Relaxed structures: MgCd3SeTe3

One point defect at a time was put into MgCd3SeTe3: Se vacancy; Te vacancy (site 2 of 3); Cd interstitial. The perfect cell has 32 atoms. Its lattice was held, and the atoms relaxed.

A neutral Se vacancy in MgCd3SeTe3 (R3m), 32-atom cell, relaxed in r2SCAN (VASP):
{"group": "R3m", "cell": {"a": 9.069, "c": 44.485}, "sites": [["Cd", "3a", 0, 0, 0.5014], ["Cd", "3a", 0, 0, 0.749], ["Cd", "3a", 0, 0, 0.971], ["Cd", "9b", 0.0034, 0.5017, 0.7466], ["Cd", "9b", 0.0117, 0.5058, 0.9999], ["Cd", "9b", 0.1671, 0.3343, 0.8355], ["Mg", "3a", 0, 0, 0.2553], ["Mg", "9b", 0.0264, 0.5132, 0.2562], ["Se", "9b", 0.0023, 0.5011, 0.9378], ["Te", "3a", 0, 0, 0.1927], ["Te", "3a", 0, 0, 0.437], ["Te", "3a", 0, 0, 0.6855], ["Te", "9b", 0.0284, 0.5142, 0.6827], ["Te", "9b", 0.1672, 0.3345, 0.772], ["Te", "9b", 0.1673, 0.3347, 0.5268]]}

A neutral Se vacancy in MgCd3SeTe3 (R3m), 32-atom cell, relaxed in PBEsol (VASP):
{"group": "R3m", "cell": {"a": 9.01, "c": 44.008}, "sites": [["Cd", "3a", 0, 0, 0.5017], ["Cd", "3a", 0, 0, 0.7488], ["Cd", "3a", 0, 0, 0.9723], ["Cd", "9b", 0.0036, 0.5018, 0.7468], ["Cd", "9b", 0.0114, 0.5057, 0.9996], ["Cd", "9b", 0.1668, 0.3336, 0.8355], ["Mg", "3a", 0, 0, 0.2554], ["Mg", "9b", 0.0183, 0.5092, 0.257], ["Se", "9b", 0.0029, 0.5014, 0.9378], ["Te", "3a", 0, 0, 0.1921], ["Te", "3a", 0, 0, 0.4369], ["Te", "3a", 0, 0, 0.6852], ["Te", "9b", 0.0291, 0.5145, 0.6825], ["Te", "9b", 0.167, 0.334, 0.7718], ["Te", "9b", 0.1675, 0.3349, 0.5266]]}

A neutral Te vacancy (site 2 of 3) in MgCd3SeTe3 (R3m), 32-atom cell, relaxed in r2SCAN (VASP):
31
Lattice="9.0693 0 0 4.5346 -7.8542 0 -4.5346 2.6181 -14.8284" pbc="T T T"
Te 6.796 -3.934 -14.06
Te 0.001 0.005 -14.06
Te 4.483 0.028 -14.035
Te 2.222 -3.903 -13.669
Cd 6.347 -4.13 -11.323
Cd -0.054 0.492 -11.323
Cd 4.605 -0.043 -11.223
Cd 1.515 -3.495 -10.331
Te 4.385 -2.617 -10.123
Te 2.322 1.276 -10.093
Te -2.344 1.435 -10.123
Cd 0.223 -2.749 -7.944
Cd 4.674 -2.572 -7.279
Cd 6.83 1.162 -7.279
Cd 6.846 -6.573 -7.172
Te 9.152 -5.214 -6.359
Te 7.099 -1.483 -6.412
Te 2.287 -1.395 -6.359
Te 4.539 -5.241 -6.312
Mg 9.102 -5.249 -3.553
Mg 6.874 -1.353 -3.555
Mg 2.293 -1.334 -3.553
Mg 4.562 -5.254 -3.521
Se 6.83 -3.964 -2.861
Se 2.293 -3.944 -2.87
Se 0.044 -0.009 -2.861
Se 4.563 -0.019 -2.886
Cd 4.662 -7.792 -0.187
Cd 8.925 -7.773 -0.193
Cd 6.81 -4.072 -0.187
Cd 2.211 -3.896 -0.2

A neutral Te vacancy (site 2 of 3) in MgCd3SeTe3 (R3m), 32-atom cell, relaxed in PBEsol (VASP):
31
Lattice="9.0101 0 0 4.505 -7.8029 0 -4.505 2.601 -14.6692" pbc="T T T"
Te 6.741 -3.899 -13.899
Te -0.012 0.01 -13.899
Te 4.444 0.033 -13.87
Te 2.184 -3.864 -13.48
Cd 6.322 -4.11 -11.176
Cd -0.039 0.478 -11.176
Cd 4.595 -0.054 -11.083
Cd 1.529 -3.486 -10.35
Te 4.348 -2.612 -10.013
Te 2.327 1.255 -9.973
Te -2.323 1.439 -10.013
Cd 0.263 -2.755 -7.947
Cd 4.659 -2.548 -7.196
Cd 6.787 1.138 -7.196
Cd 6.804 -6.531 -7.089
Te 7.095 -1.498 -6.377
Te 4.507 -5.205 -6.259
Te 9.099 -5.166 -6.322
Te 2.264 -1.398 -6.322
Mg 4.526 -5.216 -3.472
Mg 9.033 -5.208 -3.515
Mg 2.267 -1.321 -3.515
Mg 6.818 -1.337 -3.521
Se 2.27 -3.914 -2.834
Se 6.778 -3.932 -2.816
Se 0.035 -0.005 -2.816
Se 4.519 -0.01 -2.834
Cd 4.611 -7.737 -0.163
Cd 8.859 -7.718 -0.155
Cd 6.751 -4.029 -0.163
Cd 11.194 -3.864 -0.186

A neutral Cd interstitial in MgCd3SeTe3 (R3m), 32-atom cell, relaxed in r2SCAN (VASP):
{"group": "R3m", "cell": {"a": 9.069, "c": 44.485}, "sites": [["Cd", "3a", 0, 0, 0.0576], ["Cd", "3a", 0, 0, 0.5016], ["Cd", "3a", 0, 0, 0.7491], ["Cd", "3a", 0, 0, 0.9915], ["Cd", "9b", 0.0003, 0.5002, 0.75], ["Cd", "9b", 0.0029, 0.5014, 0.5041], ["Cd", "9b", 0.1685, 0.337, 0.3268], ["Mg", "3a", 0, 0, 0.2549], ["Mg", "9b", 0.0031, 0.5016, 0.2543], ["Se", "3a", 0, 0, 0.9327], ["Se", "9b", 0.1675, 0.335, 0.2673], ["Te", "3a", 0, 0, 0.1923], ["Te", "3a", 0, 0, 0.4379], ["Te", "3a", 0, 0, 0.6852], ["Te", "9b", 0.0038, 0.5019, 0.1922], ["Te", "9b", 0.0081, 0.5041, 0.441], ["Te", "9b", 0.1702, 0.3404, 0.0162]]}

A neutral Cd interstitial in MgCd3SeTe3 (R3m), 32-atom cell, relaxed in PBEsol (VASP):
{"group": "R3m", "cell": {"a": 9.01, "c": 44.008}, "sites": [["Cd", "3a", 0, 0, 0.0583], ["Cd", "3a", 0, 0, 0.5026], ["Cd", "3a", 0, 0, 0.7488], ["Cd", "3a", 0, 0, 0.9922], ["Cd", "9b", 0.0022, 0.5011, 0.5036], ["Cd", "9b", 0.1682, 0.3363, 0.3269], ["Cd", "9b", 0.1682, 0.3365, 0.0831], ["Mg", "3a", 0, 0, 0.2551], ["Mg", "9b", 0.0023, 0.5011, 0.2547], ["Se", "3a", 0, 0, 0.9331], ["Se", "9b", 0.1673, 0.3346, 0.2672], ["Te", "3a", 0, 0, 0.1918], ["Te", "3a", 0, 0, 0.4387], ["Te", "3a", 0, 0, 0.6848], ["Te", "9b", 0.002, 0.501, 0.192], ["Te", "9b", 0.007, 0.5035, 0.4403], ["Te", "9b", 0.1703, 0.3405, 0.0166]]}
